Cubic Ba4NbV6O16 from first principles

The starting structure is that of Sr4Al6WO16 (I-43m), with Al replaced by V, Sr replaced by Ba, and W replaced by Nb.

Method
VASP relaxed the atoms and the lattice in PBE+U, with PBE PAW potentials (O, V_pv, Nb_pv, Ba_sv_GW), a 520 eV cutoff, Gaussian smearing of 0.05 eV, U = 3.25 eV on V d and 3×3×3 k-points along the computed cell's own vectors. r2SCAN was run once at that geometry, with no U, from the same starting spins. The spins are collinear and spin–orbit coupling is left out, so no moment has an orbital part. An atom's moment is the part within a sphere round it, so the atoms' moments needn't add up to the cell's. In a test, such moments on V to Ni lay typically 0.2 to 0.4 μB from measured ordered moments. In a test, a search of spin orders like the one below ended with antiparallel spins for three in four known antiferromagnets, and with parallel ones for seven in eight ferromagnets.

Computing times, on virtual CPUs of a shared Intel Xeon server
Method | k-points | Work | Runs | Total CPU time
PBE+U (VASP) | 3×3×3 | 1 cell of 27 atoms, relaxed | 5 | 4.4 h
r2SCAN (VASP) | 3×3×3 | 1 cell of 27 atoms, fixed geometry | 1 | 54 min
A total includes any relaxation, mostly from another method's geometry, and further runs for band edges, spin states, other properties or references, whose cells and meshes can differ.

In a metal, r2SCAN tends to overstate moments. The PBE+U formation energy is against the pure elements, each relaxed by the same method but with no U on V. It includes the fitted corrections of Wang et al. (2021) that the Materials Project uses: −0.687 eV for each O and −1.700 eV for each V. In a test on known compounds, such values lay typically 0.05 eV per atom from measured enthalpies, and over 0.18 in one case of ten. It doesn't show whether the crystal is stable against other compounds.

Structure
The crystal is cubic (I-43m). Its 27-atom cell in fractional coordinates:
a, b, c = 8.931, 8.931, 8.931 Å; α, β, γ = 109.47°, 109.47°, 109.47°
O 0 0.6568 0.3349
O 0.6781 0.3432 0.3432
O 0 0.3349 0.6568
O 0.6651 0.6651 0.3219
O 0.6651 0.3219 0.6651
O 0.3349 0 0.6568
O 0.3432 0.3432 0.6781
O 0.6568 0 0.3349
O 0.6568 0.3349 0
O 0.3432 0.6781 0.3432
O 0.3349 0.6568 0
O 0.7897 0.7897 0.7897
O 0.2103 0 0
O 0 0.2103 0
O 0 0 0.2103
O 0.3219 0.6651 0.6651
V 0.25 0.5 0.75
V 0.75 0.25 0.5
V 0.5 0.25 0.75
V 0.75 0.5 0.25
V 0.25 0.75 0.5
V 0.5 0.75 0.25
Nb 0 0 0
Ba 0.4823 0 0
Ba 0 0 0.4823
Ba 0.5177 0.5177 0.5177
Ba 0 0.4823 0

Spin moments in μB, in the same order of atoms:
PBE+U: −0.03 −0.03 −0.03 −0.03 −0.03 −0.03 −0.03 −0.03 −0.03 −0.03 −0.03 0.00 0.00 0.00 0.00 −0.03 1.77 1.77 1.77 1.77 1.77 1.77 0.00 0.00 0.00 0.00 0.00
r2SCAN: −0.02 −0.02 −0.02 −0.02 −0.02 −0.02 −0.02 −0.02 −0.02 −0.02 −0.02 0.00 0.00 0.00 0.00 −0.02 1.72 1.72 1.72 1.72 1.72 1.72 0.00 0.00 0.00 0.00 0.00

Results
Property | Method and value
Net spin moment of the 27-atom cell | PBE+U gives 11.00 μB, r2SCAN gives 11.00 μB
Formation energy | PBE+U gives −2.764 eV/atom
Volume | PBE+U gives 20.31 Å³ per atom

In PBE+U the state given has parallel spins, and no gap or one of under 0.1 eV. Its spins started with sizes of 3 μB on V and 0.6 μB on Nb. The crystal was first relaxed from a start with parallel spins, and two other patterns of signs were then tried at that geometry. The first state is the one given. The nearest other had antiparallel spins that don't cancel, with a net moment of 7.00 μB for this cell, and lay 10 meV per atom of V above it. An order that wasn't tried may lie lower. The relaxation kept the symmetry of the atoms and their starting spins. Any distortions of under 0.02 Å were then averaged out.